Relaxed structures: GeSi2O6

Biaxial strain was applied to GeSi2O6 in the (001) plane. Positive strain is tensile. Indices refer to the conventional cell of the ordered crystal (C222). On the hexagonal axes of the simpler crystal in which Si and Ge aren't told apart, (001) is of the type {0001}. The atoms and the rest of the lattice relaxed, so that the only stress is the imposed one.

GeSi2O6 (C222), -2.4% biaxial strain in the (001) plane, relaxed in PBEsol (Quantum ESPRESSO):
{"group": "C222", "cell": {"a": 5.02, "b": 8.828, "c": 5.832}, "sites": [["Ge", "2b", 0, 0.5, 0], ["O", "4h", 0, 0.2148, 0.5], ["O", "8l", 0.2118, 0.3975, 0.1749], ["Si", "4k", 0.25, 0.25, 0.3359]]}

GeSi2O6 (C222), -1.2% biaxial strain in the (001) plane, relaxed in PBEsol (Quantum ESPRESSO):
{"group": "C222", "cell": {"a": 5.081, "b": 8.936, "c": 5.75}, "sites": [["Ge", "2b", 0, 0.5, 0], ["O", "4h", 0, 0.2161, 0.5], ["O", "8l", 0.2099, 0.3965, 0.1742], ["Si", "4k", 0.25, 0.25, 0.3359]]}

GeSi2O6 (C222), +1.2% biaxial strain in the (001) plane, relaxed in PBEsol (Quantum ESPRESSO):
{"group": "C222", "cell": {"a": 5.205, "b": 9.153, "c": 5.581}, "sites": [["Ge", "2b", 0, 0.5, 0], ["O", "4h", 0, 0.2182, 0.5], ["O", "8l", 0.2065, 0.3946, 0.1726], ["Si", "4k", 0.25, 0.25, 0.3357]]}

GeSi2O6 (C222), +2.4% biaxial strain in the (001) plane, relaxed in PBEsol (Quantum ESPRESSO):
{"group": "C222", "cell": {"a": 5.266, "b": 9.262, "c": 5.492}, "sites": [["Ge", "2b", 0, 0.5, 0], ["O", "4h", 0, 0.219, 0.5], ["O", "8l", 0.2052, 0.3938, 0.1717], ["Si", "4k", 0.25, 0.25, 0.3357]]}

GeSi2O6 (C222), +2.4% biaxial strain in the (001) plane, other dimensions held, relaxed in PBEsol (Quantum ESPRESSO):
{"group": "C222", "cell": {"a": 5.266, "b": 9.262, "c": 5.667}, "sites": [["Ge", "2b", 0, 0.5, 0], ["O", "4h", 0, 0.2192, 0.5], ["O", "8l", 0.1999, 0.3927, 0.1736], ["Si", "4k", 0.25, 0.25, 0.3369]]}
